Relaxed structures: NbC

In NbC, one Nb atom in 16 was replaced by Al, Ga or Sb. All runs used one cell of 32 atoms, in which the atoms and the lattice relaxed.

Al substituting for Nb in NbC (F-43m), 1 in 16, relaxed in PBE (VASP):
{"group": "I-43m", "cell": {"a": 9.651}, "sites": [["Al", "2a", 0, 0, 0], ["C", "8c", 0.1227, 0.1227, 0.8773], ["C", "24g", 0.1248, 0.1248, 0.3734], ["Nb", "6b", 0, 0, 0.5], ["Nb", "24g", 0.0023, 0.2492, 0.7508]]}

Ga substituting for Nb in NbC (F-43m), 1 in 16, relaxed in PBE (VASP) (doubtful):
{"group": "I-43m", "cell": {"a": 9.663}, "sites": [["C", "8c", 0.1244, 0.1244, 0.1244], ["C", "24g", 0.1241, 0.1241, 0.6278], ["Ga", "2a", 0, 0, 0], ["Nb", "6b", 0, 0, 0.5], ["Nb", "24g", 0.0033, 0.2503, 0.2503]]}

Sb substituting for Nb in NbC (F-43m), 1 in 16, relaxed in PBE (VASP) (doubtful):
{"group": "I-43m", "cell": {"a": 9.706}, "sites": [["C", "8c", 0.1287, 0.1287, 0.1287], ["C", "24g", 0.1227, 0.1227, 0.6299], ["Nb", "6b", 0, 0, 0.5], ["Nb", "24g", 0.0037, 0.2541, 0.2541], ["Sb", "2a", 0, 0, 0]]}
